Trigonal K4PI from first principles

K4PI was derived from K4PCl (R-3m; itself made from K2Se by substitution) by replacing Cl by I.

Structure relaxed by PBEsol in our DFT code. Also run on that structure: the hybrid HSE06 (our DFT code). Relaxed separately: the machine-learned potential PET-OMAD-S and r2SCAN (our DFT code).

Computing times, on virtual CPUs of a shared Intel Xeon (Granite Rapids) server
Method | k-points | One run
PBEsol (our DFT code) | 7×7×7 | 80 s on 1 CPU
r2SCAN (our DFT code) | 7×7×7 | 92 s on 1 CPU
HSE06 (our DFT code) | 4×4×4 | 3.8 min on 2 CPUs
PET-OMAD-S | n/a | under 1 s on 1 CPU
One run is the wall time to compute the 6-atom cell from scratch, at fixed geometry with those k-points, plus any analysis of its bands, orbitals and charges, which differs between methods.

Spin-orbit coupling is left out of the properties listed below, though the crystal holds I. The formation energy's elemental references include the I2 molecule and orthorhombic P.

data_K4PI
_symmetry_space_group_name_H-M 'R-3m'
_symmetry_Int_Tables_number 166
_cell_length_a 5.636
_cell_length_b 5.636
_cell_length_c 28.176
_cell_angle_alpha 90
_cell_angle_beta 90
_cell_angle_gamma 120
loop_
_atom_site_label
_atom_site_fract_x
_atom_site_fract_y
_atom_site_fract_z
P1 0 0 0.5
I1 0 0 0
K1 0 0 0.3917
K2 0 0 0.1444

Property | PBEsol | HSE06 | PET-OMAD-S | r2SCAN
Band gap (eV) | 0.00 | 0.53 | n/a | 0.25
Formation energy (eV/atom) | −0.676 | n/a | −0.664 | −0.815
Volume per atom (Å³) | 43.06 | n/a | 42.66 | 44.32
Bulk modulus (GPa) | 10 | n/a | 10 | n/a
Shear modulus (GPa) | 6 | n/a | 7 | n/a
Highest TO phonon at Γ (cm⁻¹) | 216 | n/a | 223 | 220

It has no band gap in PBEsol. Local-orbital LDA in the program SIESTA disagrees on the volume per atom, giving 39.16 Å³.

At 0 K, PBEsol finds no imaginary vibration at the zone centre.